Relaxed structures: NiAu4Ag

In NiAu4Ag, every Ag atom was replaced by Li, Cu, Cd or In. Each began in the structure of NiAu4Ag, and the atoms and the lattice relaxed within its symmetry.

NiAu4Ag (P4/mmm), relaxed in LDA (VASP):
{"group": "P4/mmm", "cell": {"a": 2.84, "c": 11.47}, "sites": [["Ag", "1d", 0.5, 0.5, 0.5], ["Au", "2g", 0, 0, 0.324], ["Au", "2h", 0.5, 0.5, 0.1439], ["Ni", "1a", 0, 0, 0]]}

NiAu4Ag (P4/mmm), relaxed in OFR2 (VASP):
{"group": "P4/mmm", "cell": {"a": 2.878, "c": 11.542}, "sites": [["Ag", "1d", 0.5, 0.5, 0.5], ["Au", "2g", 0, 0, 0.3235], ["Au", "2h", 0.5, 0.5, 0.1434], ["Ni", "1a", 0, 0, 0]]}

NiAu4Li (P4/mmm), relaxed in PBEsol (our DFT code):
{"group": "P4/mmm", "cell": {"a": 2.796, "c": 11.613}, "sites": [["Au", "2g", 0, 0, 0.3388], ["Au", "2h", 0.5, 0.5, 0.15], ["Li", "1d", 0.5, 0.5, 0.5], ["Ni", "1a", 0, 0, 0]]}

NiAu4Li (P4/mmm), relaxed in r2SCAN+rVV10 (our DFT code):
{"group": "P4/mmm", "cell": {"a": 2.803, "c": 11.656}, "sites": [["Au", "2g", 0, 0, 0.3401], ["Au", "2h", 0.5, 0.5, 0.1492], ["Li", "1d", 0.5, 0.5, 0.5], ["Ni", "1a", 0, 0, 0]]}

NiAu4Li (P4/mmm), relaxed in HSE06 (our DFT code):
{"group": "P4/mmm", "cell": {"a": 2.821, "c": 11.727}, "sites": [["Au", "2g", 0, 0, 0.3387], ["Au", "2h", 0.5, 0.5, 0.1493], ["Li", "1d", 0.5, 0.5, 0.5], ["Ni", "1a", 0, 0, 0]]}

NiAu4Cu (P4/mmm), relaxed in PBEsol (our DFT code):
{"group": "P4/mmm", "cell": {"a": 2.864, "c": 10.937}, "sites": [["Au", "2g", 0, 0, 0.3428], ["Au", "2h", 0.5, 0.5, 0.1522], ["Cu", "1d", 0.5, 0.5, 0.5], ["Ni", "1a", 0, 0, 0]]}

NiAu4Cu (P4/mmm), relaxed in r2SCAN+rVV10 (our DFT code):
{"group": "P4/mmm", "cell": {"a": 2.886, "c": 10.868}, "sites": [["Au", "2g", 0, 0, 0.3435], ["Au", "2h", 0.5, 0.5, 0.1515], ["Cu", "1d", 0.5, 0.5, 0.5], ["Ni", "1a", 0, 0, 0]]}

NiAu4Cu (P4/mmm), relaxed in HSE06 (our DFT code):
{"group": "P4/mmm", "cell": {"a": 2.946, "c": 10.667}, "sites": [["Au", "2g", 0, 0, 0.3413], ["Au", "2h", 0.5, 0.5, 0.1509], ["Cu", "1d", 0.5, 0.5, 0.5], ["Ni", "1a", 0, 0, 0]]}

NiAu4Cd (P4/mmm), relaxed in r2SCAN (our DFT code):
{"group": "P4/mmm", "cell": {"a": 3.032, "c": 10.885}, "sites": [["Au", "2g", 0, 0, 0.3188], ["Au", "2h", 0.5, 0.5, 0.1394], ["Cd", "1d", 0.5, 0.5, 0.5], ["Ni", "1a", 0, 0, 0]]}

NiAu4Cd (P4/mmm), relaxed in PBEsol (our DFT code):
{"group": "P4/mmm", "cell": {"a": 2.982, "c": 10.945}, "sites": [["Au", "2g", 0, 0, 0.3187], ["Au", "2h", 0.5, 0.5, 0.1405], ["Cd", "1d", 0.5, 0.5, 0.5], ["Ni", "1a", 0, 0, 0]]}

NiAu4Cd (P4/mmm), relaxed in r2SCAN+rVV10 (our DFT code):
{"group": "P4/mmm", "cell": {"a": 3.012, "c": 10.84}, "sites": [["Au", "2g", 0, 0, 0.3191], ["Au", "2h", 0.5, 0.5, 0.1398], ["Cd", "1d", 0.5, 0.5, 0.5], ["Ni", "1a", 0, 0, 0]]}

NiAu4Cd (P4/mmm), relaxed in HSE06 (our DFT code):
{"group": "P4/mmm", "cell": {"a": 3.033, "c": 10.907}, "sites": [["Au", "2g", 0, 0, 0.3172], ["Au", "2h", 0.5, 0.5, 0.1393], ["Cd", "1d", 0.5, 0.5, 0.5], ["Ni", "1a", 0, 0, 0]]}

NiAu4In (P4/mmm), relaxed in PBEsol (our DFT code):
{"group": "P4/mmm", "cell": {"a": 3.086, "c": 10.447}, "sites": [["Au", "2g", 0, 0, 0.3151], ["Au", "2h", 0.5, 0.5, 0.1385], ["In", "1d", 0.5, 0.5, 0.5], ["Ni", "1a", 0, 0, 0]]}

NiAu4In (P4/mmm), relaxed in LDA (VASP):
{"group": "P4/mmm", "cell": {"a": 3.055, "c": 10.405}, "sites": [["Au", "2g", 0, 0, 0.3154], ["Au", "2h", 0.5, 0.5, 0.1383], ["In", "1d", 0.5, 0.5, 0.5], ["Ni", "1a", 0, 0, 0]]}

NiAu4In (P4/mmm), relaxed in OFR2 (VASP):
{"group": "P4/mmm", "cell": {"a": 3.093, "c": 10.474}, "sites": [["Au", "2g", 0, 0, 0.3156], ["Au", "2h", 0.5, 0.5, 0.1382], ["In", "1d", 0.5, 0.5, 0.5], ["Ni", "1a", 0, 0, 0]]}

NiAu4In (P4/mmm), relaxed in r2SCAN+rVV10 (our DFT code):
{"group": "P4/mmm", "cell": {"a": 3.092, "c": 10.494}, "sites": [["Au", "2g", 0, 0, 0.3162], ["Au", "2h", 0.5, 0.5, 0.1382], ["In", "1d", 0.5, 0.5, 0.5], ["Ni", "1a", 0, 0, 0]]}

NiAu4In (P4/mmm), relaxed in HSE06 (our DFT code):
{"group": "P4/mmm", "cell": {"a": 3.102, "c": 10.622}, "sites": [["Au", "2g", 0, 0, 0.315], ["Au", "2h", 0.5, 0.5, 0.1377], ["In", "1d", 0.5, 0.5, 0.5], ["Ni", "1a", 0, 0, 0]]}

NiAu4In (P4/mmm), held on the lattice of NiAu4Ag, relaxed in r2SCAN (our DFT code):
{"group": "P4/mmm", "cell": {"a": 2.903, "c": 11.593}, "sites": [["Au", "2g", 0, 0, 0.318], ["Au", "2h", 0.5, 0.5, 0.139], ["In", "1d", 0.5, 0.5, 0.5], ["Ni", "1a", 0, 0, 0]]}

NiAu4In (P4/mmm), held on the lattice of NiAu4Ag, relaxed in PBEsol (our DFT code):
{"group": "P4/mmm", "cell": {"a": 2.863, "c": 11.565}, "sites": [["Au", "2g", 0, 0, 0.3177], ["Au", "2h", 0.5, 0.5, 0.1401], ["In", "1d", 0.5, 0.5, 0.5], ["Ni", "1a", 0, 0, 0]]}

NiAu4In (P4/mmm), held on the lattice of NiAu4Ag, relaxed in r2SCAN+rVV10 (our DFT code):
{"group": "P4/mmm", "cell": {"a": 2.884, "c": 11.541}, "sites": [["Au", "2g", 0, 0, 0.3183], ["Au", "2h", 0.5, 0.5, 0.1394], ["In", "1d", 0.5, 0.5, 0.5], ["Ni", "1a", 0, 0, 0]]}

NiAu4In (P4/mmm), held on the lattice of NiAu4Ag, relaxed in HSE06 (our DFT code):
{"group": "P4/mmm", "cell": {"a": 2.94, "c": 11.356}, "sites": [["Au", "2g", 0, 0, 0.3172], ["Au", "2h", 0.5, 0.5, 0.1385], ["In", "1d", 0.5, 0.5, 0.5], ["Ni", "1a", 0, 0, 0]]}
